Relaxed structures: Cd2Zn2Se3Te

In Cd2Zn2Se3Te, every Cd atom was replaced by Mg, Hg or Pb. Each began in the structure of Cd2Zn2Se3Te, and the atoms and the lattice relaxed within its symmetry.

Cd2Zn2Se3Te (Pm), relaxed in LDA (CP2K):
{"group": "Pm", "cell": {"a": 6.884, "b": 4.177, "c": 7.221, "beta": 90.02}, "sites": [["Cd", "1a", 0.4873, 0, 0.3329], ["Cd", "1b", 0.5162, 0.5, 0.8348], ["Se", "1a", 0.1063, 0, 0.3308], ["Se", "1a", 0.6441, 0, 0.6606], ["Se", "1b", 0.6403, 0.5, 0.1741], ["Te", "1b", 0.1142, 0.5, 0.8347], ["Zn", "1a", 0.9953, 0, 0.6518], ["Zn", "1b", 0.993, 0.5, 0.1801]]}

Mg2Zn2Se3Te (Pm), relaxed in r2SCAN (our DFT code):
{"group": "Pm", "cell": {"a": 6.844, "b": 4.195, "c": 7.255, "beta": 90.01}, "sites": [["Mg", "1a", 0.4928, 0, 0.6672], ["Mg", "1b", 0.5294, 0.5, 0.1653], ["Se", "1a", 0.1115, 0, 0.6688], ["Se", "1a", 0.6324, 0, 0.3398], ["Se", "1b", 0.6292, 0.5, 0.8258], ["Te", "1b", 0.12, 0.5, 0.1653], ["Zn", "1a", 0.9914, 0, 0.3477], ["Zn", "1b", 0.9898, 0.5, 0.8202]]}

Mg2Zn2Se3Te (Pm), relaxed in LDA (CP2K):
{"group": "Pm", "cell": {"a": 6.792, "b": 4.151, "c": 7.177, "beta": 90.01}, "sites": [["Mg", "1a", 0.4936, 0, 0.3332], ["Mg", "1b", 0.5242, 0.5, 0.8343], ["Se", "1a", 0.1102, 0, 0.3308], ["Se", "1a", 0.6355, 0, 0.6608], ["Se", "1b", 0.6324, 0.5, 0.1738], ["Te", "1b", 0.1167, 0.5, 0.8349], ["Zn", "1a", 0.9928, 0, 0.6515], ["Zn", "1b", 0.9912, 0.5, 0.1807]]}

Hg2Zn2Se3Te (Pm), relaxed in LDA (CP2K):
{"group": "Pm", "cell": {"a": 6.904, "b": 4.19, "c": 7.25, "beta": 90.03}, "sites": [["Hg", "1a", 0.4848, 0, 0.3331], ["Hg", "1b", 0.5132, 0.5, 0.8353], ["Se", "1a", 0.1051, 0, 0.3307], ["Se", "1a", 0.6467, 0, 0.6605], ["Se", "1b", 0.6427, 0.5, 0.1744], ["Te", "1b", 0.1132, 0.5, 0.8346], ["Zn", "1a", 0.9967, 0, 0.6514], ["Zn", "1b", 0.9942, 0.5, 0.18]]}

Pb2Zn2Se3Te (Pm), relaxed in r2SCAN (our DFT code):
{"group": "Pm", "cell": {"a": 7.274, "b": 4.204, "c": 7.929, "beta": 107.7}, "sites": [["Pb", "1a", 0.555, 0, 0.4651], ["Pb", "1b", 0.0495, 0.5, 0.4706], ["Se", "1a", 0.2872, 0, 0.6654], ["Se", "1a", 0.7662, 0, 0.1108], ["Se", "1b", 0.7839, 0.5, 0.674], ["Te", "1b", 0.2683, 0.5, 0.1179], ["Zn", "1a", 0.4104, 0, 0.9936], ["Zn", "1b", 0.8796, 0.5, 0.9991]]}

Pb2Zn2Se3Te (Pm), relaxed in LDA (CP2K):
{"group": "Pm", "cell": {"a": 7.122, "b": 4.12, "c": 7.735, "beta": 107.78}, "sites": [["Pb", "1a", 0.5548, 0, 0.4615], ["Pb", "1b", 0.0472, 0.5, 0.4674], ["Se", "1a", 0.2862, 0, 0.6618], ["Se", "1a", 0.7685, 0, 0.1174], ["Se", "1b", 0.7828, 0.5, 0.6723], ["Te", "1b", 0.2699, 0.5, 0.1219], ["Zn", "1a", 0.4105, 0, 0.9928], ["Zn", "1b", 0.8801, 0.5, 0.0014]]}

Hg2Zn2Se3Te (Pm), held on the lattice of Cd2Zn2Se3Te, relaxed in r2SCAN (our DFT code):
{"group": "Pm", "cell": {"a": 6.983, "b": 4.243, "c": 7.337, "beta": 90.01}, "sites": [["Hg", "1a", 0.4847, 0, 0.3335], ["Hg", "1b", 0.5111, 0.5, 0.8349], ["Se", "1a", 0.1052, 0, 0.3308], ["Se", "1a", 0.6478, 0, 0.6609], ["Se", "1b", 0.6436, 0.5, 0.1739], ["Te", "1b", 0.1132, 0.5, 0.8345], ["Zn", "1a", 0.9969, 0, 0.6516], ["Zn", "1b", 0.994, 0.5, 0.1799]]}

Hg2Zn2Se3Te (Pm), held on the lattice of Cd2Zn2Se3Te, relaxed in PBEsol (our DFT code):
{"group": "Pm", "cell": {"a": 6.926, "b": 4.211, "c": 7.28, "beta": 90.01}, "sites": [["Hg", "1a", 0.4849, 0, 0.3334], ["Hg", "1b", 0.5121, 0.5, 0.8353], ["Se", "1a", 0.1055, 0, 0.3303], ["Se", "1a", 0.6468, 0, 0.6611], ["Se", "1b", 0.6426, 0.5, 0.1743], ["Te", "1b", 0.1133, 0.5, 0.8345], ["Zn", "1a", 0.9972, 0, 0.6513], ["Zn", "1b", 0.9943, 0.5, 0.1798]]}

Hg2Zn2Se3Te (Pm), held on the lattice of Cd2Zn2Se3Te, relaxed in LDA (CP2K):
{"group": "Pm", "cell": {"a": 6.883, "b": 4.177, "c": 7.22, "beta": 90.02}, "sites": [["Hg", "1a", 0.484, 0, 0.3331], ["Hg", "1b", 0.5133, 0.5, 0.8356], ["Se", "1a", 0.1048, 0, 0.3303], ["Se", "1a", 0.6469, 0, 0.6606], ["Se", "1b", 0.643, 0.5, 0.1748], ["Te", "1b", 0.1133, 0.5, 0.8345], ["Zn", "1a", 0.9969, 0, 0.6513], ["Zn", "1b", 0.9944, 0.5, 0.1798]]}
